Relaxed structures: CuInTe2

In CuInTe2, one Cu atom in 8 was replaced by Zn, Ag or Cd. All runs used one cell of 32 atoms, in which the atoms and the lattice relaxed.

CuInTe2 (I-42d), relaxed in r2SCAN+D3(BJ)-ATM:
{"group": "I-42d", "cell": {"a": 6.21, "c": 12.407}, "sites": [["Cu", "4a", 0, 0, 0], ["In", "4b", 0, 0, 0.5], ["Te", "8d", 0.2162, 0.75, 0.125]]}

CuInTe2 (I-42d), relaxed in HSEsol:
{"group": "I-42d", "cell": {"a": 6.173, "c": 12.362}, "sites": [["Cu", "4a", 0, 0, 0], ["In", "4b", 0, 0, 0.5], ["Te", "8d", 0.2199, 0.75, 0.125]]}

Zn substituting for Cu in CuInTe2 (I-42d), 1 in 8, relaxed in r2SCAN:
{"group": "I-4", "cell": {"a": 8.878, "c": 25.038}, "sites": [["Cu", "2a", 0, 0, 0], ["Cu", "2c", 0, 0.5, 0.25], ["Cu", "2d", 0, 0.5, 0.75], ["Cu", "8g", 0.2476, 0.75, 0.8743], ["In", "4e", 0, 0, 0.2498], ["In", "4f", 0, 0.5, 0.5033], ["In", "8g", 0.2451, 0.2507, 0.873], ["Te", "8g", 0.0164, 0.7607, 0.4358], ["Te", "8g", 0.0181, 0.7702, 0.9371], ["Te", "8g", 0.0182, 0.2682, 0.1878], ["Te", "8g", 0.0193, 0.2676, 0.6881], ["Zn", "2b", 0, 0, 0.5]]}

Zn substituting for Cu in CuInTe2 (I-42d), 1 in 8, relaxed in PBEsol:
{"group": "I-4", "cell": {"a": 8.807, "c": 24.808}, "sites": [["Cu", "2a", 0, 0, 0], ["Cu", "2c", 0, 0.5, 0.25], ["Cu", "2d", 0, 0.5, 0.75], ["Cu", "8g", 0.2476, 0.7501, 0.8743], ["In", "4e", 0, 0, 0.2498], ["In", "4f", 0, 0.5, 0.5034], ["In", "8g", 0.2451, 0.2508, 0.8729], ["Te", "8g", 0.0179, 0.7612, 0.4355], ["Te", "8g", 0.0197, 0.7719, 0.937], ["Te", "8g", 0.0197, 0.2698, 0.1878], ["Te", "8g", 0.021, 0.2692, 0.6881], ["Zn", "2b", 0, 0, 0.5]]}

Zn substituting for Cu in CuInTe2 (I-42d), 1 in 8, relaxed in r2SCAN+D3(BJ)-ATM:
{"group": "I-4", "cell": {"a": 8.838, "c": 24.907}, "sites": [["Cu", "2a", 0, 0, 0], ["Cu", "2c", 0, 0.5, 0.25], ["Cu", "2d", 0, 0.5, 0.75], ["Cu", "8g", 0.2479, 0.75, 0.8744], ["In", "4e", 0, 0, 0.2497], ["In", "4f", 0, 0.5, 0.5033], ["In", "8g", 0.2451, 0.2508, 0.8729], ["Te", "8g", 0.0163, 0.7607, 0.4358], ["Te", "8g", 0.0183, 0.7704, 0.9371], ["Te", "8g", 0.0184, 0.2684, 0.1878], ["Te", "8g", 0.0196, 0.2677, 0.6881], ["Zn", "2b", 0, 0, 0.5]]}

Zn substituting for Cu in CuInTe2 (I-42d), 1 in 8, relaxed in HSE06:
{"group": "I-4", "cell": {"a": 8.888, "c": 25.198}, "sites": [["Cu", "2a", 0, 0, 0], ["Cu", "2c", 0, 0.5, 0.25], ["Cu", "2d", 0, 0.5, 0.75], ["Cu", "8g", 0.2475, 0.7495, 0.8744], ["In", "4e", 0, 0, 0.2496], ["In", "4f", 0, 0.5, 0.503], ["In", "8g", 0.2453, 0.2507, 0.873], ["Te", "8g", 0.0135, 0.7593, 0.436], ["Te", "8g", 0.0149, 0.7673, 0.9371], ["Te", "8g", 0.0154, 0.2656, 0.1876], ["Te", "8g", 0.0162, 0.2647, 0.6881], ["Zn", "2b", 0, 0, 0.5]]}

Ag substituting for Cu in CuInTe2 (I-42d), 1 in 8, relaxed in r2SCAN:
{"group": "I-4", "cell": {"a": 8.862, "c": 25.079}, "sites": [["Ag", "2b", 0, 0, 0.5], ["Cu", "2a", 0, 0, 0], ["Cu", "2c", 0, 0.5, 0.25], ["Cu", "2d", 0, 0.5, 0.75], ["Cu", "8g", 0.2436, 0.7532, 0.8731], ["In", "4e", 0, 0, 0.2526], ["In", "4f", 0, 0.5, 0.0002], ["In", "8g", 0.2469, 0.247, 0.874], ["Te", "8g", 0.0158, 0.2688, 0.6869], ["Te", "8g", 0.0162, 0.2631, 0.1895], ["Te", "8g", 0.0163, 0.7668, 0.9379], ["Te", "8g", 0.0181, 0.7539, 0.4328]]}

Ag substituting for Cu in CuInTe2 (I-42d), 1 in 8, relaxed in PBEsol:
{"group": "I-4", "cell": {"a": 8.787, "c": 24.853}, "sites": [["Ag", "2b", 0, 0, 0.5], ["Cu", "2a", 0, 0, 0], ["Cu", "2c", 0, 0.5, 0.25], ["Cu", "2d", 0, 0.5, 0.75], ["Cu", "8g", 0.2434, 0.7533, 0.8732], ["In", "4e", 0, 0, 0.2526], ["In", "4f", 0, 0.5, 0.0002], ["In", "8g", 0.2471, 0.2473, 0.8741], ["Te", "8g", 0.0176, 0.2706, 0.6869], ["Te", "8g", 0.0177, 0.2649, 0.1895], ["Te", "8g", 0.018, 0.7686, 0.9379], ["Te", "8g", 0.0201, 0.7561, 0.4329]]}

Ag substituting for Cu in CuInTe2 (I-42d), 1 in 8, relaxed in r2SCAN+D3(BJ)-ATM:
{"group": "I-4", "cell": {"a": 8.821, "c": 24.956}, "sites": [["Ag", "2b", 0, 0, 0.5], ["Cu", "2a", 0, 0, 0], ["Cu", "2c", 0, 0.5, 0.25], ["Cu", "2d", 0, 0.5, 0.75], ["Cu", "8g", 0.2434, 0.7532, 0.8731], ["In", "4e", 0, 0, 0.2527], ["In", "4f", 0, 0.5, 0.0002], ["In", "8g", 0.2468, 0.247, 0.874], ["Te", "8g", 0.0159, 0.2691, 0.6868], ["Te", "8g", 0.0164, 0.2632, 0.1896], ["Te", "8g", 0.0165, 0.767, 0.9379], ["Te", "8g", 0.0184, 0.7541, 0.4327]]}

Ag substituting for Cu in CuInTe2 (I-42d), 1 in 8, relaxed in HSE06:
{"group": "I-4", "cell": {"a": 8.882, "c": 25.17}, "sites": [["Ag", "2b", 0, 0, 0.5], ["Cu", "2a", 0, 0, 0], ["Cu", "2c", 0, 0.5, 0.25], ["Cu", "2d", 0, 0.5, 0.75], ["Cu", "8g", 0.2441, 0.7524, 0.8734], ["In", "4e", 0, 0, 0.2522], ["In", "4f", 0, 0.5, 0.0002], ["In", "8g", 0.2472, 0.7527, 0.1259], ["Te", "8g", 0.0128, 0.2656, 0.687], ["Te", "8g", 0.0134, 0.7639, 0.9378], ["Te", "8g", 0.0137, 0.2608, 0.1892], ["Te", "8g", 0.0153, 0.7524, 0.4332]]}

Ag substituting for Cu in CuInTe2 (I-42d), 1 in 8, relaxed in HSEsol:
{"group": "I-4", "cell": {"a": 8.769, "c": 24.844}, "sites": [["Ag", "2b", 0, 0, 0.5], ["Cu", "2a", 0, 0, 0], ["Cu", "2c", 0, 0.5, 0.25], ["Cu", "2d", 0, 0.5, 0.75], ["Cu", "8g", 0.2439, 0.7525, 0.8733], ["In", "4e", 0, 0, 0.2523], ["In", "4f", 0, 0.5, 0.0002], ["In", "8g", 0.2472, 0.7527, 0.1259], ["Te", "8g", 0.014, 0.2669, 0.6869], ["Te", "8g", 0.0145, 0.7651, 0.9378], ["Te", "8g", 0.0148, 0.2619, 0.1893], ["Te", "8g", 0.0165, 0.7535, 0.4332]]}

Cd substituting for Cu in CuInTe2 (I-42d), 1 in 8, relaxed in r2SCAN:
{"group": "I-4", "cell": {"a": 8.913, "c": 25.16}, "sites": [["Cd", "2b", 0, 0, 0.5], ["Cu", "2a", 0, 0, 0], ["Cu", "2c", 0, 0.5, 0.25], ["Cu", "2d", 0, 0.5, 0.75], ["Cu", "8g", 0.2425, 0.7533, 0.8727], ["In", "4e", 0, 0, 0.2524], ["In", "4f", 0, 0.5, 0.5036], ["In", "8g", 0.2424, 0.248, 0.8721], ["Te", "8g", 0.0174, 0.7482, 0.4318], ["Te", "8g", 0.0177, 0.2648, 0.1897], ["Te", "8g", 0.0179, 0.7711, 0.9372], ["Te", "8g", 0.0189, 0.2697, 0.6875]]}

Cd substituting for Cu in CuInTe2 (I-42d), 1 in 8, relaxed in PBEsol:
{"group": "I-4", "cell": {"a": 8.839, "c": 24.926}, "sites": [["Cd", "2b", 0, 0, 0.5], ["Cu", "2a", 0, 0, 0], ["Cu", "2c", 0, 0.5, 0.25], ["Cu", "2d", 0, 0.5, 0.75], ["Cu", "8g", 0.2424, 0.7535, 0.8727], ["In", "4e", 0, 0, 0.2524], ["In", "4f", 0, 0.5, 0.5036], ["In", "8g", 0.2426, 0.2483, 0.8721], ["Te", "8g", 0.019, 0.2664, 0.1897], ["Te", "8g", 0.0192, 0.7491, 0.4316], ["Te", "8g", 0.0194, 0.7726, 0.9372], ["Te", "8g", 0.0206, 0.2713, 0.6875]]}

Cd substituting for Cu in CuInTe2 (I-42d), 1 in 8, relaxed in r2SCAN+D3(BJ)-ATM:
{"group": "I-4", "cell": {"a": 8.872, "c": 25.029}, "sites": [["Cd", "2b", 0, 0, 0.5], ["Cu", "2a", 0, 0, 0], ["Cu", "2c", 0, 0.5, 0.25], ["Cu", "2d", 0, 0.5, 0.75], ["Cu", "8g", 0.2426, 0.7534, 0.8728], ["In", "4e", 0, 0, 0.2525], ["In", "4f", 0, 0.5, 0.5037], ["In", "8g", 0.2423, 0.248, 0.872], ["Te", "8g", 0.0173, 0.7482, 0.4317], ["Te", "8g", 0.0178, 0.2648, 0.1898], ["Te", "8g", 0.0181, 0.7713, 0.9372], ["Te", "8g", 0.0191, 0.2699, 0.6874]]}

Cd substituting for Cu in CuInTe2 (I-42d), 1 in 8, relaxed in HSE06:
{"group": "I-4", "cell": {"a": 8.921, "c": 25.318}, "sites": [["Cd", "2b", 0, 0, 0.5], ["Cu", "2a", 0, 0, 0], ["Cu", "2c", 0, 0.5, 0.25], ["Cu", "2d", 0, 0.5, 0.75], ["Cu", "8g", 0.2428, 0.7519, 0.8729], ["In", "4e", 0, 0, 0.2516], ["In", "4f", 0, 0.5, 0.5035], ["In", "8g", 0.2432, 0.2481, 0.8721], ["Te", "8g", 0.0149, 0.7682, 0.937], ["Te", "8g", 0.0149, 0.7476, 0.4325], ["Te", "8g", 0.0157, 0.2621, 0.1895], ["Te", "8g", 0.0159, 0.2653, 0.6878]]}
